Relaxed structures: YSc3In2N6

One point defect at a time was put into YSc3In2N6: N vacancy (site 5 of 6); Sc vacancy (site 1 of 3); N interstitial. The perfect cell has 24 atoms. Its lattice was held, and the atoms relaxed.

YSc3In2N6 (Pmm2), relaxed in PBE (VASP):
{"group": "Pmm2", "cell": {"a": 3.298, "b": 4.67, "c": 9.818}, "sites": [["In", "1a", 0, 0, 0.6615], ["In", "1d", 0.5, 0.5, 0.1686], ["N", "1b", 0, 0.5, 0.0026], ["N", "1b", 0, 0.5, 0.3418], ["N", "1b", 0, 0.5, 0.6552], ["N", "1c", 0.5, 0, 0.1696], ["N", "1c", 0.5, 0, 0.489], ["N", "1c", 0.5, 0, 0.8468], ["Sc", "1a", 0, 0, 0.0065], ["Sc", "1a", 0, 0, 0.3334], ["Sc", "1d", 0.5, 0.5, 0.493], ["Y", "1d", 0.5, 0.5, 0.8319]]}

A neutral N vacancy (site 5 of 6) in YSc3In2N6 (Pmm2), 24-atom cell, spin-polarized, relaxed in PBE (VASP):
23
Lattice="-3.2984 4.6698 0 -3.2984 -4.6698 0 3.2984 0 9.8178" pbc="T T T"
N -3.298 -2.335 0.017
N -3.298 2.335 0.023
Sc -3.298 0.009 0.061
Sc 0 -0.009 0.061
In -1.645 -2.335 1.644
In -1.653 2.335 1.644
N -4.948 0 1.681
N -1.649 0 1.681
Sc -3.298 -0.042 3.26
Sc 0 0.042 3.26
N -3.298 -2.335 3.399
N -3.298 2.335 3.355
N -4.948 0 4.734
N -1.649 0 4.734
Sc -1.563 -2.335 4.786
Sc -1.735 2.335 4.786
N 0 -2.335 6.427
In -3.298 -0.126 6.472
In 0 0.126 6.472
Y -1.619 -2.335 8.206
Y -1.679 2.335 8.206
N -1.649 0 8.417
N 1.649 0 8.417

A neutral Sc vacancy (site 1 of 3) in YSc3In2N6 (Pmm2), 24-atom cell, spin-polarized, relaxed in PBE (VASP):
23
Lattice="-3.2984 4.6698 0 -3.2984 -4.6698 0 3.2984 0 9.8178" pbc="T T T"
N -3.298 -2.142 0.034
N -3.298 2.142 0.034
Sc -3.298 0 0.133
In -1.649 -2.335 1.619
In -1.649 2.335 1.619
N -4.837 0 1.807
N -1.76 0 1.807
Sc 0 0 3.13
Sc -3.298 0 3.314
N -3.298 -2.359 3.369
N -3.298 2.359 3.369
N -4.957 0 4.809
N -1.64 0 4.809
Sc -1.649 -2.335 4.853
Sc -1.649 2.335 4.853
N 0 -2.384 6.432
In 0 0 6.427
N 0 2.384 6.432
In -3.298 0 6.58
N -1.51 0 8.1
N 1.51 0 8.1
Y -1.649 -2.335 8.244
Y -1.649 2.335 8.244

A neutral N interstitial in YSc3In2N6 (Pmm2), 24-atom cell, relaxed in PBE (VASP):
25
Lattice="-3.2984 4.6698 0 -3.2984 -4.6698 0 3.2984 0 9.8178" pbc="T T T"
N -3.364 -2.335 0.005
N -3.364 2.335 0.005
Sc -3.436 0 0.138
Sc 0.005 0 0.138
In -1.715 -2.303 1.627
N -5.014 0 1.634
In -1.715 2.303 1.627
N -1.715 0 1.676
Sc -3.362 0 3.209
Sc -0.068 0 3.209
N -3.364 -2.335 3.299
N -3.364 2.335 3.299
N -5.014 0 4.602
N -1.715 0 4.684
Sc -1.715 -2.419 4.778
Sc -1.715 2.419 4.778
In -3.24 0 6.261
In -0.19 0 6.261
N -0.066 -2.335 6.371
N -0.066 2.335 6.371
N 1.583 0 7.414
Y -1.715 -2.328 8.136
Y -1.715 2.328 8.136
N -1.715 0 8.278
N 1.583 0 8.736
